Relaxed structures from a DFT study of interstitial P in InN (P63mc)

They can include metastable forms and reference structures, such as a clean host or a free molecule. Learned potentials proposed many of the starting structures, and made any amorphous part.

A periodic cell (In70N70P, charge +4, atomic moments summing to 0.6 μB), relaxed in r2SCAN:
141
Lattice="10.6423 6.1444 -5.7219 3.5474 12.2887 5.7219 12.4161 -3.0722 5.7219" pbc="T T T"
P 11.407 6.588 -4.495
N 8.816 5.09 -3.577
N 12.225 5.447 -3.631
N 10.831 7.865 -3.628
In 7.047 4.068 -2.873
In 10.554 4.078 -2.846
In 8.808 7.1 -2.845
In 12.761 7.367 -2.403
N 14.141 4.141 -0.753
N 10.657 10.175 -0.753
N 7.08 4.087 -0.708
N 10.633 4.115 -0.71
N 17.685 4.094 -0.7
N 8.881 7.15 -0.709
N 12.389 13.268 -0.7
N 15.967 7.183 -0.649
N 14.205 10.235 -0.649
N 12.459 7.192 -0.394
N 1.583 0.914 -0.159
In 7.072 2.05 -0.011
In 10.593 2.063 -0.028
In 14.196 2.08 -0.049
In 5.312 5.098 -0.011
In 8.842 5.104 0.008
In 15.933 5.131 0.007
In 19.443 5.123 -0.012
In 7.084 8.142 -0.028
In 17.751 8.204 0.041
In 12.411 11.232 0.007
In 8.899 11.253 -0.049
In 15.981 11.27 0.041
In 14.16 14.275 -0.012
In 3.564 2.058 0.086
In 12.387 5.077 0.075
In 10.592 8.188 0.075
In 14.29 8.25 0.188
N 17.717 2.037 2.148
N 10.598 2.084 2.133
N 14.225 2.088 2.115
N 7.103 8.137 2.133
N 8.92 11.275 2.116
N 10.623 14.325 2.148
N 5.283 -0.979 2.158
N 3.649 2.107 2.23
N 7.118 2.066 2.154
N 1.794 5.066 2.158
N 5.348 5.131 2.154
N 8.863 5.117 2.164
N 12.407 5.102 2.216
N 15.966 5.13 2.171
N 19.529 5.109 2.158
N 21.304 8.126 2.164
N 10.623 8.194 2.215
N 17.752 8.198 2.218
N 19.485 11.25 2.21
N 12.426 11.262 2.171
N 15.975 11.275 2.218
N 14.189 14.358 2.158
N 17.689 14.387 2.164
N 14.217 8.209 2.316
In 12.414 1.178 2.74
In 7.225 10.162 2.742
In 17.729 4.077 2.836
In 23.089 7.166 2.823
In 21.278 10.216 2.842
In 12.396 13.315 2.836
In 19.486 13.319 2.842
In 17.751 16.412 2.824
In 5.412 1.044 2.912
In 8.866 1.031 2.86
In 15.954 1.035 2.851
In 7.101 4.1 2.875
In 10.615 4.109 2.889
In 14.202 4.114 2.876
In 3.61 4.165 2.912
In 8.866 7.139 2.889
In 19.51 7.146 2.881
In 5.326 7.163 2.86
In 12.404 7.162 2.869
In 15.997 7.153 2.917
In 10.663 10.242 2.875
In 17.724 10.233 2.936
In 14.193 10.277 2.917
In 8.873 13.299 2.851
In 15.943 13.324 2.881
N 10.518 -2.087 4.93
N 12.41 1.155 4.94
N 3.454 10.152 4.931
N 7.206 10.169 4.941
N 8.86 1.019 5.03
N 15.935 0.973 5.023
N 7.086 4.09 5.044
N 14.181 4.083 5.032
N 17.731 4.061 5
N 5.314 7.161 5.029
N 12.391 7.153 5.027
N 10.627 10.238 5.031
N 21.286 10.223 5.006
N 8.81 13.313 5.023
N 12.383 13.323 4.999
N 19.497 13.322 5.006
N 23.044 13.304 5.01
In 12.213 -0.887 5.078
N 10.62 4.103 5.052
N 8.864 7.144 5.052
N 15.973 7.143 5.092
N 19.519 7.142 5.062
N 14.174 10.26 5.093
In 5.34 11.018 5.088
N 15.945 13.331 5.062
N 17.715 10.227 5.168
In 10.602 2.073 5.718
In 14.21 2.053 5.719
In 12.409 5.113 5.715
In 15.964 5.071 5.703
In 7.097 8.143 5.719
In 17.746 8.136 5.743
In 10.632 8.189 5.714
In 14.161 8.175 5.663
In 8.884 11.279 5.718
In 12.374 11.289 5.702
In 15.92 11.3 5.743
In 19.547 11.285 5.672
In 23.053 11.258 5.702
In 21.277 14.334 5.702
In 24.813 14.325 5.698
In 8.85 5.109 5.754
N 14.122 8.152 7.827
N 15.946 5.041 7.865
N 12.403 5.088 7.882
N 10.608 8.197 7.881
N 12.338 11.289 7.864
N 19.523 11.272 7.881
N 17.734 8.128 8.063
N 15.906 11.294 8.066
In 17.735 10.238 8.197
In 15.835 7.077 8.467
In 14.044 10.173 8.466
In 14.162 4.06 8.579
In 12.357 7.134 8.565
In 10.597 10.234 8.578

A periodic cell (In36N36P, charge +5), relaxed in HSE06:
73
Lattice="10.6423 0 0 5.3212 9.2165 0 0 0 11.4437" pbc="T T T"
In 3.5 2.053 0.005
In 7.079 2.061 0.02
In 14.223 8.24 0.026
In 10.628 2.069 0.062
In 7.17 8.131 0.11
In 10.134 5.841 1.072
N 12.156 5.181 2.085
N 10.634 2.011 2.237
N 3.482 2.063 2.161
N 7.048 2.08 2.194
N 5.258 5.132 2.161
N 14.146 8.178 2.196
N 10.21 7.889 2.348
N 7.402 7.989 2.421
N 8.784 5.565 2.644
In 3.485 4.106 2.833
In 1.798 0.989 2.928
In 8.819 1.013 2.897
In 5.23 1.069 2.873
In 7.013 4.154 2.916
In 5.295 7.142 2.909
In 12.393 7.168 2.959
P 8.762 7.208 3.077
In 10.727 3.916 3.172
N 8.799 7.26 4.764
N 8.846 1.038 5.044
N 5.258 1.054 4.999
N 3.462 4.126 4.982
N 5.277 7.212 5.035
N 1.728 1.06 5.058
N 7.039 4.13 5.078
N 12.38 7.198 5.074
N 10.605 4.11 5.247
In 7.063 2.033 5.669
In 3.493 2.085 5.735
In 5.226 5.169 5.681
In 8.797 5.154 5.696
In 7.016 8.247 5.708
In 10.62 8.252 5.669
In 10.595 1.999 5.822
In 12.416 5.174 5.795
In 14.163 8.23 5.77
N 7.058 1.97 7.823
N 5.208 5.184 7.829
N 10.619 8.208 7.84
N 3.491 2.052 7.899
N 7.07 8.204 7.874
N 14.182 8.215 7.937
N 10.623 2.027 7.981
N 8.794 5.122 8.023
N 12.41 5.168 7.954
In 6.85 3.99 8.332
In 5.27 1.045 8.532
In 10.698 4.073 8.458
In 8.855 7.275 8.494
In 8.825 1.035 8.633
In 3.527 4.088 8.56
In 5.305 7.189 8.618
In 12.404 7.224 8.574
In 1.752 1.008 8.652
In 8.631 4.981 10.375
N 6.875 3.989 10.562
N 5.285 1.092 10.736
N 3.583 4.067 10.728
N 1.749 0.966 10.85
N 8.86 1.071 10.801
N 8.946 7.076 10.818
N 5.374 7.197 10.819
N 12.401 7.224 10.795
N 10.577 4.223 10.89
In 12.574 5.145 11.294
In 10.66 8.344 11.299
In 5.309 5.142 11.441

A periodic cell (In36N36P, charge +4, net moment 1 μB), relaxed in HSE06:
73
Lattice="10.6423 0 0 5.3212 9.2165 0 0 0 11.4437" pbc="T T T"
In 5.278 5.16 0.002
In 10.689 8.17 0
In 8.931 3 0.962
N 10.782 1.99 1.609
N 8.909 4.96 2.034
N 3.595 2.033 2.131
N 7.216 2.08 2.052
N 12.499 5.117 2.11
N 7.132 8.149 2.127
N 14.229 8.121 2.11
N 5.346 5.107 2.158
N 10.683 8.16 2.157
In 1.831 0.982 2.792
In 8.814 0.8 2.944
In 5.317 0.977 2.874
In 3.589 4.076 2.877
In 10.815 4.206 2.914
In 5.354 7.14 2.879
In 12.46 7.133 2.859
In 8.903 7.169 2.865
In 7.022 4.137 3.002
N 1.788 1.014 4.929
N 5.371 1.021 5.009
N 8.895 1 5.021
N 3.573 4.089 5.026
N 10.679 4.077 5.002
N 8.899 7.123 5.004
N 12.471 7.14 5.016
N 5.341 7.155 5.028
N 7.13 4.078 5.108
In 3.565 2.04 5.669
In 10.681 2.027 5.67
In 5.329 5.12 5.747
In 7.117 8.182 5.668
In 10.694 8.163 5.667
In 7.13 2.021 5.77
In 8.92 5.1 5.762
In 12.46 5.109 5.76
In 14.223 8.16 5.772
N 3.544 2.035 7.844
N 10.667 2.029 7.808
N 7.106 8.196 7.844
N 10.686 8.165 7.821
N 5.346 5.105 7.905
N 12.416 5.092 7.934
N 14.213 8.21 7.946
N 7.139 2.009 7.965
N 8.927 5.094 7.959
In 1.776 1.019 8.459
In 5.302 0.979 8.459
In 3.571 4.075 8.546
In 7.116 4.083 8.527
In 5.35 7.155 8.547
In 8.897 7.199 8.456
In 8.956 1.041 8.601
In 10.68 4.007 8.592
In 12.434 7.156 8.568
N 5.113 0.937 10.64
N 8.851 7.38 10.638
N 3.579 4.08 10.719
N 5.353 7.166 10.719
N 12.449 7.157 10.75
N 1.585 1.137 10.765
N 10.79 3.551 10.835
N 7.136 4.083 10.766
N 9.415 1.205 10.856
P 10.888 1.925 11.302
In 8.641 5.486 11.329
In 3.447 2.086 11.435
In 6.598 2.107 11.351
In 12.448 5.061 11.411
In 14.26 8.213 11.412
In 7.031 8.252 11.431

A periodic cell (In36N36P, charge -1), relaxed in HSE06:
73
Lattice="10.6423 0 0 5.3212 9.2165 0 0 0 11.4437" pbc="T T T"
In 3.444 2.024 0.019
In 12.331 5.043 0.048
In 5.286 5.107 0.032
In 10.634 8.18 0.008
N 11.177 2.954 1.361
N 7.008 2.057 2.132
N 8.829 5.107 2.141
N 7.143 8.062 2.144
N 3.585 2.014 2.18
N 5.302 5.105 2.191
N 12.494 5.252 2.206
N 14.163 8.138 2.155
N 10.635 8.186 2.181
P 10.712 1.835 2.541
In 3.516 4.069 2.847
In 7.078 4.085 2.849
In 8.891 7.109 2.85
In 8.586 0.892 2.939
In 5.315 1.01 2.875
In 10.673 4.365 2.906
In 5.311 7.171 2.853
In 12.418 7.212 2.898
In 2.103 0.757 3.074
N 5.341 1.01 5.043
N 3.562 4.077 5.018
N 7.085 4.077 5.017
N 5.321 7.151 5.031
N 8.886 7.16 5.014
N 8.814 0.97 5.103
N 10.665 4.182 5.086
N 12.42 7.197 5.057
N 1.901 0.928 5.225
In 10.675 2.043 5.514
In 5.318 5.105 5.723
In 8.842 5.123 5.7
In 12.47 5.152 5.711
In 10.641 8.186 5.75
In 7.087 2.05 5.759
In 3.611 2.065 5.784
In 7.106 8.099 5.788
In 14.2 8.161 5.773
N 10.629 2.038 7.772
N 8.794 5.136 7.84
N 7.057 2.046 7.916
N 3.568 2.06 7.928
N 5.297 5.102 7.897
N 12.463 5.14 7.854
N 7.079 8.123 7.927
N 10.63 8.178 7.916
N 14.181 8.157 7.928
In 10.63 4.136 8.348
In 1.77 0.994 8.451
In 8.856 1.014 8.493
In 5.302 1.004 8.63
In 3.529 4.093 8.63
In 7.071 4.094 8.595
In 5.302 7.135 8.623
In 8.865 7.142 8.62
In 12.4 7.145 8.63
N 10.599 4.266 10.451
N 1.763 0.975 10.608
N 8.83 1.02 10.679
N 5.273 1.02 10.786
N 3.509 4.081 10.796
N 7.066 4.098 10.761
N 12.405 7.145 10.786
N 5.299 7.153 10.784
N 8.852 7.169 10.773
In 10.623 2.153 10.999
In 7.067 2.042 11.415
In 8.875 5.099 11.408
In 7.073 8.205 11.428
In 14.172 8.201 11.441

A periodic cell (In36N36P, charge +1), relaxed in HSE06:
73
Lattice="10.6423 0 0 5.3212 9.2165 0 0 0 11.4437" pbc="T T T"
In 3.541 2.035 0.017
In 7.05 2.036 0.004
In 12.376 5.038 0.02
In 5.298 5.111 0.006
In 7.062 8.201 0.022
In 10.641 8.168 0.004
P 11.72 2.384 1.644
N 10.094 2.367 1.762
N 3.738 2.015 2.194
N 7.098 2.052 2.162
N 5.296 5.125 2.17
N 12.408 5.117 2.218
N 8.791 5.183 2.159
N 7.115 8.145 2.192
N 10.673 8.161 2.175
N 14.224 8.207 2.163
In 7.057 4.09 2.844
In 5.426 0.977 2.891
In 8.816 1.012 2.857
In 3.568 4.056 2.876
In 5.332 7.153 2.877
In 8.889 7.179 2.874
In 12.456 7.18 2.862
In 10.528 4.361 2.975
In 2.131 0.814 3.114
N 8.91 1.02 5.019
N 3.563 4.067 5.038
N 7.087 4.088 5.009
N 5.341 7.148 5.041
N 8.887 7.166 5.04
N 12.429 7.163 5.022
N 5.349 0.989 5.056
N 10.633 4.09 5.08
N 1.833 0.977 5.198
In 7.108 2.051 5.699
In 5.322 5.104 5.739
In 8.823 5.128 5.733
In 12.457 5.123 5.706
In 14.207 8.166 5.703
In 10.669 2.031 5.752
In 3.62 2.052 5.791
In 7.106 8.12 5.8
In 10.664 8.168 5.757
N 3.548 2.035 7.939
N 7.049 2.047 7.853
N 5.304 5.1 7.903
N 8.806 5.136 7.873
N 12.433 5.111 7.856
N 14.175 8.131 7.86
N 7.078 8.161 7.944
N 10.637 8.161 7.919
N 10.61 2.036 7.956
In 8.773 0.953 8.465
In 10.618 4.169 8.455
In 1.785 0.995 8.563
In 5.315 0.994 8.602
In 3.534 4.084 8.609
In 7.07 4.075 8.594
In 5.301 7.14 8.607
In 12.408 7.133 8.609
In 8.858 7.16 8.626
N 8.724 0.939 10.629
N 10.577 4.202 10.602
N 1.695 1.03 10.781
N 5.291 0.996 10.757
N 3.534 4.078 10.77
N 7.072 4.079 10.76
N 12.404 7.108 10.778
N 5.309 7.156 10.77
N 8.838 7.186 10.784
In 10.43 2.114 10.863
In 8.829 5.13 11.435
In 14.169 8.157 11.433

A periodic cell (In36N36P, charge +3), relaxed in HSE06:
73
Lattice="10.6423 0 0 5.3212 9.2165 0 0 0 11.4437" pbc="T T T"
In 14.262 8.232 0.036
In 3.544 2.044 0.144
P 0.671 0.389 1.288
N 7.184 2.059 2.139
N 8.897 5.133 2.14
N 12.42 5.075 2.143
N 5.379 5.187 2.139
N 10.61 8.212 2.142
N 14.112 8.144 2.21
N 10.886 1.728 2.276
N 3.663 2.111 2.303
N 6.94 8.559 2.269
In 7.114 4.104 2.825
In 10.677 4.056 2.791
In 12.345 7.123 2.835
In 8.855 7.214 2.789
In 5.428 1.028 2.854
In 8.86 0.963 2.892
In 3.609 4.182 2.855
In 5.267 7.186 2.891
In 2.1 1.207 3.385
N 5.354 1.018 5.01
N 8.874 1.02 5.05
N 3.56 4.127 5.011
N 7.097 4.095 4.979
N 10.655 4.061 4.969
N 12.376 7.145 4.991
N 5.321 7.171 5.05
N 8.844 7.195 4.966
N 1.821 1.05 5.493
In 8.869 5.12 5.61
In 7.1 2.067 5.698
In 5.342 5.112 5.698
In 12.427 5.121 5.693
In 10.648 8.201 5.692
In 14.141 8.163 5.662
In 10.552 2.094 5.771
In 3.748 2.164 5.803
In 7.089 8.088 5.77
N 7.042 2.06 7.85
N 5.309 5.061 7.849
N 8.849 5.106 7.776
N 14.149 8.164 7.803
N 3.6 2.077 7.94
N 12.45 5.13 7.857
N 10.669 8.212 7.857
In 1.802 1.036 8.012
N 10.6 2.065 8.081
N 7.09 8.141 8.076
In 8.735 0.951 8.477
In 10.645 4.22 8.482
In 5.196 7.084 8.477
In 8.978 7.106 8.483
In 5.325 1.013 8.632
In 3.543 4.102 8.633
In 7.096 4.093 8.552
In 12.416 7.166 8.587
N 8.778 1.005 10.632
N 5.261 7.094 10.632
In 10.543 2.119 10.734
N 7.106 4.099 10.72
N 10.657 4.186 10.665
N 8.954 7.134 10.666
In 7.106 8.067 10.744
N 5.271 1.038 10.792
N 3.536 4.043 10.793
N 12.464 7.194 10.753
N 1.627 0.94 11.404
In 7.081 2.06 11.417
In 5.326 5.097 11.416
In 8.862 5.115 11.417
In 12.444 5.149 11.426
In 10.682 8.201 11.426

A periodic cell (In36N36P, net moment 1 μB), relaxed in HSE06:
73
Lattice="10.6423 0 0 5.3212 9.2165 0 0 0 11.4437" pbc="T T T"
In 3.462 2.037 0.019
In 5.287 5.125 0.022
In 12.361 5.09 0.015
In 10.635 8.193 0.006
In 14.181 8.225 0.01
N 11.228 2.888 1.415
N 6.99 2.076 2.133
N 8.837 5.081 2.132
N 3.577 2.018 2.186
N 5.291 5.119 2.183
N 12.479 5.239 2.181
N 7.154 8.05 2.159
N 10.635 8.186 2.18
N 14.169 8.175 2.178
P 10.74 1.677 2.383
In 3.515 4.074 2.844
In 8.904 7.088 2.845
In 5.311 1.012 2.872
In 7.06 4.098 2.852
In 10.675 4.351 2.879
In 5.311 7.17 2.865
In 12.421 7.207 2.883
In 8.536 0.92 2.976
In 2.144 0.734 3.098
N 5.333 1.007 5.041
N 3.556 4.075 5.015
N 7.078 4.079 5.018
N 10.66 4.095 5.026
N 8.889 7.141 5.014
N 5.317 7.154 5.038
N 12.413 7.176 5.045
N 8.815 0.982 5.117
N 1.878 0.935 5.223
In 10.663 2.001 5.625
In 5.311 5.109 5.725
In 8.85 5.099 5.689
In 12.452 5.127 5.698
In 10.642 8.181 5.742
In 3.606 2.065 5.785
In 7.069 2.056 5.771
In 7.108 8.088 5.79
In 14.189 8.152 5.77
N 10.631 2.041 7.832
N 8.808 5.135 7.832
N 12.45 5.141 7.843
N 3.566 2.061 7.925
N 7.055 2.052 7.921
N 5.296 5.111 7.897
N 7.081 8.131 7.926
N 10.63 8.183 7.907
N 14.179 8.165 7.921
In 10.63 4.151 8.384
In 1.786 0.991 8.477
In 8.838 1.011 8.514
In 5.301 1.007 8.627
In 3.53 4.096 8.616
In 7.069 4.102 8.589
In 5.3 7.145 8.622
In 8.867 7.15 8.608
In 12.401 7.157 8.616
N 10.608 4.266 10.494
N 1.762 1 10.635
N 8.835 1.046 10.695
N 5.278 1.029 10.783
N 3.513 4.09 10.784
N 7.065 4.112 10.754
N 5.299 7.174 10.784
N 8.851 7.185 10.766
N 12.415 7.176 10.775
In 10.631 2.172 10.97
In 7.063 2.06 11.412
In 8.861 5.122 11.397
In 7.073 8.214 11.438

A periodic cell (In36N36P, charge +4, net moment 1 μB), relaxed in HSE06:
73
Lattice="10.6423 0 0 5.3212 9.2165 0 0 0 11.4437" pbc="T T T"
In 3.565 2.058 0.134
P 0.809 0.468 1.344
N 7.18 2.061 2.138
N 8.894 5.13 2.136
N 12.429 5.087 2.14
N 5.379 5.182 2.138
N 10.624 8.214 2.139
N 14.155 8.168 2.167
N 10.897 1.729 2.258
N 3.644 2.101 2.289
N 6.946 8.57 2.254
In 7.112 4.102 2.832
In 10.679 4.108 2.81
In 12.375 7.141 2.823
In 8.903 7.187 2.808
In 5.428 1.03 2.853
In 8.846 0.966 2.892
In 3.609 4.181 2.855
In 5.263 7.173 2.891
In 2.136 1.227 3.454
N 5.347 1.021 5.005
N 8.874 1.022 5.042
N 3.56 4.12 5.006
N 7.095 4.094 4.982
N 10.655 4.061 4.973
N 5.323 7.171 5.041
N 8.844 7.196 4.97
N 12.389 7.152 4.975
N 1.815 1.046 5.517
In 8.863 5.116 5.617
In 7.098 2.066 5.699
In 5.34 5.112 5.7
In 12.433 5.126 5.686
In 10.655 8.204 5.685
In 14.148 8.167 5.666
In 10.54 2.098 5.786
In 3.763 2.173 5.831
In 7.087 8.076 5.785
N 8.844 5.103 7.776
N 12.448 5.126 7.846
N 10.664 8.212 7.845
N 14.143 8.161 7.805
N 7.04 2.056 7.853
N 5.304 5.063 7.854
In 1.798 1.034 8.019
N 3.596 2.074 7.957
N 10.594 2.061 8.101
N 7.084 8.139 8.096
In 8.727 0.943 8.48
In 7.091 4.09 8.55
In 10.644 4.225 8.474
In 5.185 7.082 8.481
In 8.982 7.102 8.475
In 5.324 1.007 8.63
In 3.537 4.104 8.63
In 12.403 7.159 8.567
N 8.781 0.985 10.651
In 10.517 2.13 10.708
N 7.099 4.096 10.719
N 10.65 4.187 10.661
N 5.247 7.109 10.652
N 8.951 7.127 10.661
N 12.43 7.174 10.734
In 7.105 8.04 10.717
N 5.267 1.031 10.791
N 3.529 4.044 10.792
N 1.59 0.918 11.39
In 7.079 2.058 11.417
In 5.324 5.098 11.418
In 8.855 5.11 11.412
In 12.432 5.137 11.423
In 10.666 8.196 11.422
In 14.197 8.195 11.438

A periodic cell (In36N36P, charge +5), relaxed in DD-RSH-CAM:
73
Lattice="10.6423 0 0 5.3212 9.2165 0 0 0 11.4437" pbc="T T T"
In 3.5 2.053 0.005
In 7.079 2.063 0.02
In 14.222 8.239 0.026
In 10.628 2.07 0.063
In 7.173 8.128 0.113
In 10.133 5.846 1.075
N 12.152 5.181 2.083
N 10.634 2.009 2.239
N 3.483 2.064 2.162
N 7.048 2.081 2.195
N 5.258 5.131 2.162
N 14.147 8.176 2.197
N 10.205 7.884 2.349
N 7.406 7.985 2.426
N 8.786 5.569 2.652
In 3.483 4.108 2.832
In 1.801 0.987 2.927
In 8.819 1.012 2.895
In 5.229 1.067 2.873
In 7.014 4.158 2.918
In 5.298 7.141 2.909
In 12.39 7.167 2.958
P 8.763 7.207 3.079
In 10.725 3.918 3.175
N 8.8 7.262 4.76
N 8.847 1.037 5.043
N 5.259 1.055 4.999
N 3.462 4.127 4.983
N 5.277 7.212 5.036
N 1.729 1.06 5.058
N 7.04 4.13 5.082
N 12.381 7.198 5.075
N 10.607 4.108 5.253
In 7.064 2.032 5.667
In 3.493 2.085 5.734
In 5.226 5.169 5.68
In 8.799 5.156 5.692
In 7.019 8.247 5.703
In 10.619 8.251 5.665
In 10.595 1.998 5.822
In 12.417 5.174 5.797
In 14.163 8.229 5.769
N 7.058 1.969 7.82
N 5.206 5.184 7.827
N 10.619 8.209 7.837
N 3.49 2.052 7.899
N 7.07 8.204 7.871
N 14.182 8.214 7.937
N 10.623 2.025 7.982
N 8.794 5.122 8.026
N 12.41 5.167 7.956
In 6.852 3.991 8.327
In 5.271 1.046 8.529
In 10.697 4.072 8.459
In 8.855 7.276 8.496
In 8.825 1.035 8.632
In 3.527 4.089 8.56
In 5.306 7.189 8.616
In 12.402 7.224 8.573
In 1.752 1.007 8.652
In 8.63 4.981 10.372
N 6.872 3.988 10.555
N 5.286 1.098 10.733
N 3.584 4.068 10.728
N 8.86 1.072 10.802
N 8.949 7.074 10.82
N 5.375 7.197 10.82
N 12.399 7.223 10.796
N 1.75 0.966 10.852
N 10.575 4.226 10.892
In 12.571 5.143 11.293
In 10.657 8.348 11.297
In 5.31 5.141 11.441

A periodic cell (In36N36P, charge +4, net moment 1 μB), relaxed in DD-RSH-CAM:
73
Lattice="10.6423 0 0 5.3212 9.2165 0 0 0 11.4437" pbc="T T T"
In 5.278 5.158 0.004
In 10.689 8.17 0.001
In 8.931 3.006 0.939
N 10.778 1.991 1.605
N 7.222 2.082 2.045
N 8.909 4.958 2.028
N 3.597 2.033 2.132
N 12.499 5.116 2.111
N 7.132 8.148 2.128
N 14.23 8.12 2.111
N 5.348 5.105 2.16
N 10.684 8.161 2.158
In 1.832 0.983 2.791
In 8.822 0.806 2.935
In 5.32 0.978 2.874
In 3.589 4.077 2.879
In 10.812 4.2 2.908
In 5.354 7.139 2.88
In 12.461 7.133 2.858
In 8.904 7.168 2.866
In 7.028 4.134 3
N 1.788 1.015 4.929
N 5.373 1.022 5.011
N 8.896 1 5.017
N 3.574 4.089 5.028
N 10.679 4.078 5
N 8.9 7.122 5.006
N 12.472 7.139 5.016
N 5.341 7.155 5.03
N 7.132 4.077 5.109
In 3.565 2.039 5.668
In 10.68 2.027 5.668
In 5.331 5.119 5.747
In 7.117 8.182 5.667
In 10.695 8.163 5.665
In 7.134 2.02 5.77
In 8.921 5.099 5.763
In 12.459 5.108 5.759
In 14.223 8.161 5.77
N 3.542 2.034 7.845
N 10.666 2.029 7.807
N 7.104 8.197 7.844
N 10.686 8.164 7.821
N 5.347 5.103 7.907
N 12.415 5.091 7.936
N 14.213 8.21 7.947
N 7.139 2.008 7.969
N 8.927 5.095 7.964
In 1.774 1.02 8.46
In 5.301 0.978 8.458
In 3.571 4.075 8.546
In 7.118 4.082 8.53
In 5.35 7.154 8.547
In 8.897 7.201 8.454
In 8.959 1.04 8.603
In 10.68 4.005 8.596
In 12.434 7.155 8.568
N 5.104 0.934 10.638
N 8.848 7.393 10.635
N 3.58 4.079 10.72
N 5.353 7.164 10.72
N 1.579 1.141 10.77
N 10.789 3.541 10.84
N 7.143 4.078 10.773
N 12.448 7.156 10.751
N 9.421 1.207 10.86
P 10.888 1.923 11.305
In 8.63 5.503 11.332
In 3.441 2.086 11.435
In 6.589 2.104 11.353
In 12.447 5.058 11.412
In 14.261 8.212 11.413
In 7.026 8.258 11.432

A periodic cell (In36N36P, charge -1), relaxed in DD-RSH-CAM:
73
Lattice="10.6423 0 0 5.3212 9.2165 0 0 0 11.4437" pbc="T T T"
In 3.457 2.031 0.017
In 5.288 5.115 0.028
In 12.349 5.067 0.03
In 10.635 8.185 0.008
In 14.179 8.215 0.006
N 11.171 2.931 1.374
N 6.99 2.066 2.132
N 8.831 5.104 2.133
N 3.58 2.021 2.181
N 5.3 5.111 2.189
N 12.49 5.243 2.192
N 7.145 8.068 2.159
N 14.162 8.143 2.17
N 10.631 8.184 2.183
P 10.722 1.765 2.448
In 7.076 4.089 2.849
In 5.308 1.01 2.873
In 3.522 4.074 2.852
In 10.672 4.357 2.884
In 8.891 7.103 2.855
In 5.314 7.17 2.861
In 12.414 7.205 2.892
In 8.549 0.893 2.961
In 2.118 0.76 3.096
N 5.337 1.008 5.043
N 3.563 4.076 5.021
N 7.085 4.077 5.017
N 10.664 4.131 5.047
N 5.321 7.15 5.038
N 8.889 7.146 5.021
N 8.813 0.968 5.113
N 12.413 7.182 5.053
N 1.895 0.93 5.231
In 10.67 2.017 5.563
In 5.319 5.106 5.725
In 8.851 5.106 5.694
In 12.457 5.134 5.702
In 10.642 8.183 5.747
In 3.61 2.063 5.79
In 7.079 2.051 5.761
In 7.109 8.095 5.791
In 14.193 8.149 5.771
N 10.631 2.041 7.801
N 8.801 5.137 7.837
N 12.46 5.143 7.847
N 7.057 2.05 7.915
N 3.568 2.06 7.932
N 5.3 5.107 7.9
N 7.079 8.131 7.929
N 10.632 8.181 7.914
N 14.182 8.159 7.926
In 10.632 4.147 8.361
In 1.778 0.994 8.469
In 8.847 1.012 8.498
In 5.305 1.006 8.63
In 3.53 4.097 8.621
In 7.073 4.097 8.592
In 5.302 7.14 8.625
In 8.866 7.148 8.61
In 12.402 7.151 8.625
N 10.605 4.272 10.466
N 1.766 0.986 10.622
N 8.833 1.031 10.68
N 5.278 1.023 10.784
N 3.512 4.085 10.791
N 7.067 4.104 10.761
N 5.301 7.163 10.789
N 8.85 7.181 10.767
N 12.412 7.161 10.784
In 10.626 2.165 10.972
In 7.067 2.048 11.414
In 8.868 5.116 11.398
In 7.073 8.212 11.439

A periodic cell (In36N36P, charge +1), relaxed in DD-RSH-CAM:
73
Lattice="10.6423 0 0 5.3212 9.2165 0 0 0 11.4437" pbc="T T T"
In 3.541 2.036 0.016
In 7.051 2.036 0.003
In 12.374 5.036 0.02
In 5.299 5.112 0.006
In 7.063 8.202 0.021
In 10.642 8.168 0.003
P 11.718 2.384 1.64
N 10.095 2.369 1.757
N 3.735 2.014 2.194
N 7.099 2.052 2.162
N 5.296 5.125 2.171
N 12.406 5.114 2.219
N 8.789 5.183 2.159
N 7.115 8.143 2.192
N 10.673 8.161 2.175
N 14.224 8.207 2.163
In 7.056 4.091 2.844
In 5.426 0.978 2.89
In 8.817 1.013 2.856
In 3.568 4.057 2.877
In 5.332 7.153 2.877
In 8.89 7.178 2.873
In 12.456 7.178 2.861
In 10.525 4.36 2.978
In 2.138 0.808 3.121
N 8.911 1.02 5.019
N 3.564 4.067 5.039
N 7.087 4.089 5.009
N 5.341 7.149 5.041
N 8.887 7.167 5.04
N 12.43 7.164 5.022
N 5.349 0.99 5.056
N 10.633 4.092 5.085
N 1.834 0.977 5.205
In 7.108 2.051 5.698
In 5.322 5.105 5.739
In 8.822 5.129 5.733
In 12.457 5.123 5.705
In 14.207 8.166 5.703
In 10.669 2.032 5.754
In 3.621 2.053 5.793
In 7.106 8.119 5.801
In 10.664 8.169 5.757
N 3.549 2.035 7.94
N 7.048 2.047 7.852
N 5.303 5.1 7.904
N 8.805 5.137 7.873
N 12.433 5.112 7.857
N 14.175 8.13 7.859
N 7.077 8.16 7.945
N 10.637 8.161 7.919
N 10.609 2.036 7.96
In 8.772 0.953 8.464
In 10.618 4.17 8.453
In 1.786 0.993 8.563
In 5.314 0.994 8.602
In 3.534 4.084 8.609
In 7.069 4.075 8.593
In 5.301 7.14 8.607
In 12.407 7.132 8.609
In 8.858 7.16 8.626
N 8.723 0.939 10.627
N 10.575 4.204 10.599
N 1.696 1.031 10.78
N 5.291 0.996 10.757
N 3.535 4.079 10.77
N 7.072 4.08 10.76
N 12.404 7.106 10.779
N 5.309 7.157 10.771
N 8.839 7.186 10.784
In 10.43 2.115 10.858
In 8.829 5.13 11.434
In 14.169 8.158 11.432
